Relaxed structures: Pb2SnS2Te

One point defect at a time was put into Pb2SnS2Te: S-on-Sn antisite; S interstitial. The perfect cell has 24 atoms. Its lattice was held, and the atoms relaxed.

A neutral S-on-Sn antisite in Pb2SnS2Te (P3m1), 24-atom cell, relaxed in PBE (Quantum ESPRESSO):
{"group": "P3m1", "cell": {"a": 8.681, "c": 10.634}, "sites": [["Pb", "1b", "1/3", "2/3", 0], ["Pb", "1c", "2/3", "1/3", 0.2958], ["Pb", "3d", 0.1677, 0.3354, 0.3129], ["Pb", "3d", 0.3242, 0.1621, 0.9911], ["S", "1a", 0, 0, 0.1615], ["S", "1a", 0, 0, 0.5393], ["S", "1c", "2/3", "1/3", 0.8495], ["S", "3d", 0.1722, 0.3445, 0.8515], ["S", "3d", 0.5002, 0.0004, 0.1681], ["Sn", "3d", 0.0086, 0.5043, 0.7041], ["Te", "1b", "1/3", "2/3", 0.5169], ["Te", "3d", 0.3526, 0.1763, 0.518]]}

A neutral S interstitial in Pb2SnS2Te (P3m1), 24-atom cell, relaxed in PBE (Quantum ESPRESSO):
25
Lattice="4.3403 -7.5177 0 -8.6807 0 0 0 0 -10.6337" pbc="T T T"
Pb -4.202 -7.49 -10.561
S -5.049 -2.006 -9.278
S 2.179 -6.142 -8.82
S -2.169 -6.266 -8.73
S 0.086 -2.361 -8.724
S -3.427 -2.946 -8.458
Sn 0.134 -4.975 -7.268
Sn -4.23 -5.185 -7.151
Sn -6.585 -1.109 -7.218
Sn -1.885 -1.129 -7.15
Te 0.079 -7.451 -5.284
Te -6.437 -3.71 -5.283
Te -2.106 -3.686 -5.287
Te -4.237 -7.489 -5.122
Pb 2.239 -6.206 -3.36
Pb -2.055 -6.237 -3.298
Pb -4.24 -2.455 -3.292
Pb 0.12 -2.477 -3.296
S 0.073 -4.968 -1.815
S -6.494 -1.143 -1.581
S -4.255 -4.903 -1.499
S -2.136 -1.231 -1.501
Pb 0.175 -7.293 -0.088
Pb 2.148 -3.876 -0.1
Pb -1.981 -3.767 -0.108
